Relaxed structures: Fe3CoB2

Biaxial strain was applied to Fe3CoB2 in the (010) plane. Positive strain is tensile. Indices refer to the conventional cell of the ordered crystal (Fmm2). On the tetragonal axes of the simpler crystal in which Fe and Co aren't told apart, (010) is of the type {110}. The atoms and the rest of the lattice relaxed, so that the only stress is the imposed one.

Fe3CoB2 (Fmm2), -1.6% biaxial strain in the (010) plane, spin-polarized, relaxed in LDA:
{"group": "Fmm2", "cell": {"a": 4.023, "b": 7.006, "c": 6.889}, "sites": [["B", "8b", 0.25, 0.25, 0.2494], ["Co", "4a", 0, 0, 0.6644], ["Fe", "4a", 0, 0, 0.337], ["Fe", "8c", 0, 0.1613, 0.9999]]}

Fe3CoB2 (Fmm2), -0.8% biaxial strain in the (010) plane, spin-polarized, relaxed in LDA:
{"group": "Fmm2", "cell": {"a": 4.056, "b": 6.961, "c": 6.945}, "sites": [["B", "8b", 0.25, 0.25, 0.2507], ["Co", "4a", 0, 0, 0.3354], ["Fe", "4a", 0, 0, 0.663], ["Fe", "8c", 0, 0.1625, 0.0002]]}

Fe3CoB2 (Fmm2), +0.8% biaxial strain in the (010) plane, spin-polarized, relaxed in LDA:
{"group": "Fmm2", "cell": {"a": 4.121, "b": 6.881, "c": 7.057}, "sites": [["B", "8b", 0.25, 0.25, 0.2492], ["Co", "4a", 0, 0, 0.6652], ["Fe", "4a", 0, 0, 0.337], ["Fe", "8c", 0, 0.1646, 0.9997]]}

Fe3CoB2 (Fmm2), +1.6% biaxial strain in the (010) plane, spin-polarized, relaxed in LDA:
{"group": "Fmm2", "cell": {"a": 4.154, "b": 6.845, "c": 7.113}, "sites": [["B", "8b", 0.25, 0.25, 0.2492], ["Co", "4a", 0, 0, 0.6655], ["Fe", "4a", 0, 0, 0.337], ["Fe", "8c", 0, 0.1655, 0.9996]]}

Fe3CoB2 (Fmm2), +1.6% biaxial strain in the (010) plane, other dimensions held, spin-polarized, relaxed in LDA:
{"group": "Fmm2", "cell": {"a": 4.154, "b": 6.92, "c": 7.113}, "sites": [["B", "8b", 0.25, 0.25, 0.2492], ["Co", "4a", 0, 0, 0.6659], ["Fe", "4a", 0, 0, 0.3367], ["Fe", "8c", 0, 0.1652, 0.9995]]}
